Relaxed structures: TiIrGe

In TiIrGe, every Ti atom was replaced by Mo or W. Each began in the structure of TiIrGe, and the atoms and the lattice relaxed within its symmetry.

TiIrGe (F-43m), relaxed in PBEsol+SOC (VASP):
{"group": "F-43m", "cell": {"a": 5.9}, "sites": [["Ge", "4b", 0, 0, 0.5], ["Ir", "4c", 0.25, 0.25, 0.25], ["Ti", "4a", 0, 0, 0]]}

TiIrGe (F-43m), relaxed in vdW-DF3-opt2 (Quantum ESPRESSO):
{"group": "F-43m", "cell": {"a": 5.923}, "sites": [["Ge", "4b", 0, 0, 0.5], ["Ir", "4c", 0.25, 0.25, 0.25], ["Ti", "4a", 0, 0, 0]]}

TiIrGe (F-43m), relaxed in LAK (VASP):
{"group": "F-43m", "cell": {"a": 5.974}, "sites": [["Ge", "4b", 0, 0, 0.5], ["Ir", "4c", 0.25, 0.25, 0.25], ["Ti", "4a", 0, 0, 0]]}

TiIrGe (F-43m), relaxed in HSE06 (our DFT code):
{"group": "F-43m", "cell": {"a": 5.908}, "sites": [["Ge", "4b", 0, 0, 0.5], ["Ir", "4c", 0.25, 0.25, 0.25], ["Ti", "4a", 0, 0, 0]]}

TiIrGe (F-43m), relaxed in HISS+SOC (our DFT code):
{"group": "F-43m", "cell": {"a": 5.882}, "sites": [["Ge", "4b", 0, 0, 0.5], ["Ir", "4c", 0.25, 0.25, 0.25], ["Ti", "4a", 0, 0, 0]]}

MoIrGe (F-43m), relaxed in PBEsol (our DFT code):
{"group": "F-43m", "cell": {"a": 5.877}, "sites": [["Ge", "4b", 0, 0, 0.5], ["Ir", "4c", 0.25, 0.25, 0.25], ["Mo", "4a", 0, 0, 0]]}

MoIrGe (F-43m), relaxed in PBEsol+SOC (VASP):
{"group": "F-43m", "cell": {"a": 5.883}, "sites": [["Ge", "4b", 0, 0, 0.5], ["Ir", "4c", 0.25, 0.25, 0.25], ["Mo", "4a", 0, 0, 0]]}

MoIrGe (F-43m), relaxed in vdW-DF3-opt2 (Quantum ESPRESSO):
{"group": "F-43m", "cell": {"a": 5.909}, "sites": [["Ge", "4b", 0, 0, 0.5], ["Ir", "4c", 0.25, 0.25, 0.25], ["Mo", "4a", 0, 0, 0]]}

MoIrGe (F-43m), relaxed in HSE06 (our DFT code):
{"group": "F-43m", "cell": {"a": 5.874}, "sites": [["Ge", "4b", 0, 0, 0.5], ["Ir", "4c", 0.25, 0.25, 0.25], ["Mo", "4a", 0, 0, 0]]}

MoIrGe (F-43m), relaxed in HISS+SOC (our DFT code):
{"group": "F-43m", "cell": {"a": 5.853}, "sites": [["Ge", "4b", 0, 0, 0.5], ["Ir", "4c", 0.25, 0.25, 0.25], ["Mo", "4a", 0, 0, 0]]}

MoIrGe (F-43m), relaxed in LDA (SIESTA):
{"group": "F-43m", "cell": {"a": 5.856}, "sites": [["Ge", "4b", 0, 0, 0.5], ["Ir", "4c", 0.25, 0.25, 0.25], ["Mo", "4a", 0, 0, 0]]}

WIrGe (F-43m), relaxed in PBEsol (our DFT code):
{"group": "F-43m", "cell": {"a": 5.894}, "sites": [["Ge", "4b", 0, 0, 0.5], ["Ir", "4c", 0.25, 0.25, 0.25], ["W", "4a", 0, 0, 0]]}

WIrGe (F-43m), relaxed in PBEsol+SOC (VASP):
{"group": "F-43m", "cell": {"a": 5.893}, "sites": [["Ge", "4b", 0, 0, 0.5], ["Ir", "4c", 0.25, 0.25, 0.25], ["W", "4a", 0, 0, 0]]}

WIrGe (F-43m), relaxed in vdW-DF3-opt2 (Quantum ESPRESSO):
{"group": "F-43m", "cell": {"a": 5.924}, "sites": [["Ge", "4b", 0, 0, 0.5], ["Ir", "4c", 0.25, 0.25, 0.25], ["W", "4a", 0, 0, 0]]}

WIrGe (F-43m), relaxed in LAK (VASP):
{"group": "F-43m", "cell": {"a": 5.944}, "sites": [["Ge", "4b", 0, 0, 0.5], ["Ir", "4c", 0.25, 0.25, 0.25], ["W", "4a", 0, 0, 0]]}

WIrGe (F-43m), relaxed in HSE06 (our DFT code):
{"group": "F-43m", "cell": {"a": 5.894}, "sites": [["Ge", "4b", 0, 0, 0.5], ["Ir", "4c", 0.25, 0.25, 0.25], ["W", "4a", 0, 0, 0]]}

WIrGe (F-43m), relaxed in HISS+SOC (our DFT code):
{"group": "F-43m", "cell": {"a": 5.88}, "sites": [["Ge", "4b", 0, 0, 0.5], ["Ir", "4c", 0.25, 0.25, 0.25], ["W", "4a", 0, 0, 0]]}

WIrGe (F-43m), relaxed in LDA (SIESTA):
{"group": "F-43m", "cell": {"a": 5.871}, "sites": [["Ge", "4b", 0, 0, 0.5], ["Ir", "4c", 0.25, 0.25, 0.25], ["W", "4a", 0, 0, 0]]}

MoIrGe (F-43m), held on the lattice of TiIrGe, relaxed in r2SCAN (our DFT code):
{"group": "F-43m", "cell": {"a": 5.922}, "sites": [["Ge", "4b", 0, 0, 0.5], ["Ir", "4c", 0.25, 0.25, 0.25], ["Mo", "4a", 0, 0, 0]]}

MoIrGe (F-43m), held on the lattice of TiIrGe, relaxed in PBEsol (our DFT code):
{"group": "F-43m", "cell": {"a": 5.895}, "sites": [["Ge", "4b", 0, 0, 0.5], ["Ir", "4c", 0.25, 0.25, 0.25], ["Mo", "4a", 0, 0, 0]]}

MoIrGe (F-43m), held on the lattice of TiIrGe, relaxed in PBEsol+SOC (VASP):
{"group": "F-43m", "cell": {"a": 5.9}, "sites": [["Ge", "4b", 0, 0, 0.5], ["Ir", "4c", 0.25, 0.25, 0.25], ["Mo", "4a", 0, 0, 0]]}

MoIrGe (F-43m), held on the lattice of TiIrGe, relaxed in vdW-DF3-opt2 (Quantum ESPRESSO):
{"group": "F-43m", "cell": {"a": 5.923}, "sites": [["Ge", "4b", 0, 0, 0.5], ["Ir", "4c", 0.25, 0.25, 0.25], ["Mo", "4a", 0, 0, 0]]}

MoIrGe (F-43m), held on the lattice of TiIrGe, relaxed in HSE06 (our DFT code):
{"group": "F-43m", "cell": {"a": 5.908}, "sites": [["Ge", "4b", 0, 0, 0.5], ["Ir", "4c", 0.25, 0.25, 0.25], ["Mo", "4a", 0, 0, 0]]}

MoIrGe (F-43m), held on the lattice of TiIrGe, relaxed in HISS+SOC (our DFT code):
{"group": "F-43m", "cell": {"a": 5.883}, "sites": [["Ge", "4b", 0, 0, 0.5], ["Ir", "4c", 0.25, 0.25, 0.25], ["Mo", "4a", 0, 0, 0]]}

MoIrGe (F-43m), held on the lattice of TiIrGe, relaxed in LDA (SIESTA):
{"group": "F-43m", "cell": {"a": 5.866}, "sites": [["Ge", "4b", 0, 0, 0.5], ["Ir", "4c", 0.25, 0.25, 0.25], ["Mo", "4a", 0, 0, 0]]}
